Relaxed structures: IrNiCuAl3

Films of IrNiCuAl3 with (110) faces were cut to different thicknesses. Each has the bulk's composition, and bare surfaces. The in-plane lattice was held at the bulk's, and all atoms relaxed.

IrNiCuAl3 (P4mm), relaxed in PBE (VASP):
{"group": "P4mm", "cell": {"a": 2.978, "c": 8.835}, "sites": [["Al", "1a", 0, 0, 0.0117], ["Al", "1a", 0, 0, 0.3247], ["Al", "1a", 0, 0, 0.6644], ["Cu", "1b", 0.5, 0.5, 0.494], ["Ir", "1b", 0.5, 0.5, 0.8359], ["Ni", "1b", 0.5, 0.5, 0.1693]]}

The (110) surface of IrNiCuAl3 (P4mm), 4.2 Å film, relaxed in PBE (VASP):
12
Lattice="8.834 0 0 0 4.2111 0 0 0 15.1053" pbc="T T F"
Al 2.879 2.106 6.443
Ir 1.471 0 6.495
Cu 4.368 0 6.451
Al 0.006 2.106 6.45
Ni 7.415 0 6.61
Al 5.946 2.106 6.575
Al 5.946 0 8.531
Ni 7.415 2.106 8.496
Ir 1.471 2.106 8.61
Al 0.006 0 8.655
Al 2.879 0 8.662
Cu 4.368 2.106 8.654

The (110) surface of IrNiCuAl3 (P4mm), 6.3 Å film, relaxed in PBE (VASP):
18
Lattice="8.834 0 0 0 4.2111 0 0 0 17.2106" pbc="T T F"
Al 2.868 2.106 6.311
Al 8.827 2.106 6.386
Ir 1.471 0 6.544
Cu 4.425 0 6.468
Al 5.973 2.106 6.497
Ni 7.356 0 6.664
Al 2.923 0 8.605
Al 5.924 0 8.605
Al 8.825 0 8.605
Ir 1.487 2.106 8.605
Cu 4.372 2.106 8.605
Ni 7.383 2.106 8.605
Ni 7.356 0 10.547
Ir 1.471 0 10.667
Cu 4.425 0 10.742
Al 5.973 2.106 10.714
Al 8.827 2.106 10.824
Al 2.868 2.106 10.9

The (110) surface of IrNiCuAl3 (P4mm), 8.4 Å film, relaxed in PBE (VASP):
24
Lattice="8.834 0 0 0 4.2111 0 0 0 19.3159" pbc="T T F"
Al 2.873 2.106 6.327
Al 8.811 2.106 6.385
Cu 4.44 0 6.468
Al 5.967 2.106 6.492
Ir 1.446 0 6.552
Ni 7.368 0 6.635
Al 2.949 0 8.543
Al 5.943 0 8.586
Al 8.786 0 8.586
Ir 1.479 2.106 8.645
Cu 4.416 2.106 8.624
Ni 7.361 2.106 8.645
Ir 1.479 0 10.67
Cu 4.416 0 10.692
Ni 7.361 0 10.671
Al 5.943 2.106 10.73
Al 8.786 2.106 10.729
Al 2.949 2.106 10.773
Ni 7.368 2.106 12.681
Al 5.967 0 12.824
Ir 1.446 2.106 12.764
Cu 4.44 2.106 12.848
Al 8.811 0 12.931
Al 2.873 0 12.989
